Relaxed structures: Pt3Al4

In Pt3Al4, a fraction x of the Pt atoms was replaced by Co. Every composition used one cell of 14 atoms with 6 of these sites, and the atoms and the lattice relaxed.

Pt3Al4 (C2/m), relaxed in r2SCAN (VASP) (doubtful: the cells may differ in a second way, such as a distortion that only some of them made, so their differences needn't come from the stated change):
{"group": "C2/m", "cell": {"a": 7.466, "b": 4.199, "c": 7.41, "beta": 111.24}, "sites": [["Al", "4i", 0.124, 0.5, 0.8584], ["Al", "4i", 0.1241, 0, 0.3878], ["Pt", "2a", 0, 0, 0], ["Pt", "4i", 0.2423, 0.5, 0.2519]]}

Pt3Al4 (C2/m), relaxed in PBEsol (VASP) (doubtful: the cells may differ in a second way, such as a distortion that only some of them made, so their differences needn't come from the stated change):
{"group": "C2/m", "cell": {"a": 7.475, "b": 4.187, "c": 7.402, "beta": 111.46}, "sites": [["Al", "4i", 0.1234, 0, 0.3882], ["Al", "4i", 0.1242, 0.5, 0.8569], ["Pt", "2a", 0, 0, 0], ["Pt", "4i", 0.2405, 0.5, 0.2499]]}

CoPt2Al4 (P2/m), relaxed in PBEsol (VASP):
{"group": "P2/m", "cell": {"a": 7.132, "b": 4.152, "c": 7.23, "beta": 110.22}, "sites": [["Al", "2m", 0.1612, 0, 0.3797], ["Al", "2m", 0.385, 0, 0.1393], ["Al", "2n", 0.1485, 0.5, 0.8919], ["Al", "2n", 0.4021, 0.5, 0.6253], ["Co", "2n", 0.2346, 0.5, 0.2473], ["Pt", "1a", 0, 0, 0], ["Pt", "1f", 0, 0.5, 0.5], ["Pt", "2m", 0.2454, 0, 0.7476]]}

Co5PtAl8 (P2/m), relaxed in PBEsol (VASP):
{"group": "P2/m", "cell": {"a": 6.86, "b": 4.04, "c": 7.006, "beta": 109.91}, "sites": [["Al", "2m", 0.148, 0, 0.3908], ["Al", "2m", 0.3977, 0, 0.1352], ["Al", "2n", 0.1565, 0.5, 0.8767], ["Al", "2n", 0.3867, 0.5, 0.6258], ["Co", "1f", 0, 0.5, 0.5], ["Co", "2m", 0.2338, 0, 0.7446], ["Co", "2n", 0.2339, 0.5, 0.2446], ["Pt", "1a", 0, 0, 0]]}
